Relaxed structures: IrAl

In IrAl, every Ir atom was replaced by Co or Ru. Each began in the structure of IrAl, and the atoms and the lattice relaxed within its symmetry.

CoAl (Pm-3m), spin-polarized, relaxed in revTPSS (VASP):
{"group": "Pm-3m", "cell": {"a": 2.822}, "sites": [["Al", "1a", 0, 0, 0], ["Co", "1b", 0.5, 0.5, 0.5]]}

CoAl (Pm-3m), spin-polarized, relaxed in vdW-DF-cx (SIESTA):
{"group": "Pm-3m", "cell": {"a": 2.842}, "sites": [["Al", "1a", 0, 0, 0], ["Co", "1b", 0.5, 0.5, 0.5]]}

CoAl (Pm-3m), held on the lattice of IrAl, spin-polarized, relaxed in r2SCAN (VASP):
{"group": "Pm-3m", "cell": {"a": 2.994}, "sites": [["Al", "1a", 0, 0, 0], ["Co", "1b", 0.5, 0.5, 0.5]]}

CoAl (Pm-3m), held on the lattice of IrAl, spin-polarized, relaxed in revTPSS (VASP):
{"group": "Pm-3m", "cell": {"a": 2.99}, "sites": [["Al", "1a", 0, 0, 0], ["Co", "1b", 0.5, 0.5, 0.5]]}

CoAl (Pm-3m), held on the lattice of IrAl, spin-polarized, relaxed in vdW-DF-cx (SIESTA):
{"group": "Pm-3m", "cell": {"a": 3.005}, "sites": [["Al", "1a", 0, 0, 0], ["Co", "1b", 0.5, 0.5, 0.5]]}
